Orthorhombic KNaNb2S6 from first principles

KNaNb2S6 was derived from KNaNb2O6 (Pmm2; itself made from KNbO3 by substitution) by replacing O by S.

Method
We optimised the atoms and lattice with plane-wave PBEsol in VASP, keeping the symmetry. We then ran the hybrid HSE06 (Quantum ESPRESSO) on the result. For comparison we relaxed it with SCAN (VASP).

Computing times, on virtual CPUs of a shared Intel Xeon server
Method | k-points | One run
PBEsol (VASP) | 7×5×5 | not given
SCAN (VASP) | 7×5×5 | not given
HSE06 (Quantum ESPRESSO) | 4×3×3 | 22 min on 16 CPUs
One run is the wall time to compute the 10-atom cell from scratch, at fixed geometry with those k-points, plus any analysis of its bands, orbitals and charges, which differs between methods.

A machine-learned potential finds that this structure, once disturbed, distorts and gains at least 48 meV per atom. The formation energy's elemental references include the S8 molecule.

Structure
The crystal is orthorhombic (Pmm2). Its primitive cell in POSCAR format:
KNaNb2S6
1.0
4.607 0 0
0 6.8898 0
0 0 7.111
S Na K Nb
6 1 1 2
Direct
0 0.2496 0.2711
0 0.7504 0.2711
0.5 0 0.0743
0 0.7463 0.7754
0 0.2537 0.7754
0.5 0.5 0.5815
0.5 0.5 0.0004
0.5 0 0.5262
0 0 0.9714
0 0.5 0.4692

Nb has 6 S at 2.23 to 2.76 Å.

Properties
Band gap (eV): PBEsol gives 0.00, HSE06 gives 0.38, SCAN gives 0.72
Formation energy (eV/atom): PBEsol gives −0.935, SCAN gives −1.071
Volume per atom (Å³): PBEsol gives 22.57, SCAN gives 24.52

It has no band gap in PBEsol. The machine-learned potential MACE-MPA-0 has no result, as it relaxes the crystal to another structure.